Relaxed structures: Ni2Cu4Al

In Ni2Cu4Al, every Ni atom was replaced by Co, Ag or Pt. Each began in the structure of Ni2Cu4Al, and the atoms and the lattice relaxed within its symmetry.

Co2Cu4Al (R3m), spin-polarized, relaxed in r2SCAN (doubtful):
{"group": "R3m", "cell": {"a": 2.571, "c": 42.878}, "sites": [["Al", "3a", 0, 0, 0.2842], ["Co", "3a", 0, 0, 0.5699], ["Co", "3a", 0, 0, 0.8584], ["Cu", "3a", 0, 0, 0], ["Cu", "3a", 0, 0, 0.1435], ["Cu", "3a", 0, 0, 0.4291], ["Cu", "3a", 0, 0, 0.7147]]}

Ag2Cu4Al (R3m), relaxed in PBEsol:
{"group": "R3m", "cell": {"a": 2.726, "c": 44.291}, "sites": [["Ag", "3a", 0, 0, 0.574], ["Ag", "3a", 0, 0, 0.8518], ["Al", "3a", 0, 0, 0.2928], ["Cu", "3a", 0, 0, 0.0047], ["Cu", "3a", 0, 0, 0.1357], ["Cu", "3a", 0, 0, 0.4256], ["Cu", "3a", 0, 0, 0.7154]]}

Ag2Cu4Al (R3m), relaxed in r2SCAN:
{"group": "R3m", "cell": {"a": 2.739, "c": 44.632}, "sites": [["Ag", "3a", 0, 0, 0.1484], ["Ag", "3a", 0, 0, 0.4257], ["Al", "3a", 0, 0, 0.7068], ["Cu", "3a", 0, 0, 0.2846], ["Cu", "3a", 0, 0, 0.5746], ["Cu", "3a", 0, 0, 0.8647], ["Cu", "3a", 0, 0, 0.9951]]}

Pt2Cu4Al (R3m), relaxed in r2SCAN:
{"group": "R3m", "cell": {"a": 2.714, "c": 43.595}, "sites": [["Al", "3a", 0, 0, 0.2901], ["Cu", "3a", 0, 0, 0.0024], ["Cu", "3a", 0, 0, 0.1374], ["Cu", "3a", 0, 0, 0.4261], ["Cu", "3a", 0, 0, 0.7145], ["Pt", "3a", 0, 0, 0.5768], ["Pt", "3a", 0, 0, 0.8528]]}

Pt2Cu4Al (R3m), held on the lattice of Ni2Cu4Al, relaxed in PBEsol:
{"group": "R3m", "cell": {"a": 2.561, "c": 42.353}, "sites": [["Al", "3a", 0, 0, 0.7088], ["Cu", "3a", 0, 0, 0.2855], ["Cu", "3a", 0, 0, 0.5743], ["Cu", "3a", 0, 0, 0.8633], ["Cu", "3a", 0, 0, 0.9971], ["Pt", "3a", 0, 0, 0.1473], ["Pt", "3a", 0, 0, 0.4237]]}

Pt2Cu4Al (R3m), held on the lattice of Ni2Cu4Al, relaxed in r2SCAN:
{"group": "R3m", "cell": {"a": 2.568, "c": 42.526}, "sites": [["Al", "3a", 0, 0, 0.7088], ["Cu", "3a", 0, 0, 0.2856], ["Cu", "3a", 0, 0, 0.5744], ["Cu", "3a", 0, 0, 0.8635], ["Cu", "3a", 0, 0, 0.9971], ["Pt", "3a", 0, 0, 0.1474], ["Pt", "3a", 0, 0, 0.4233]]}
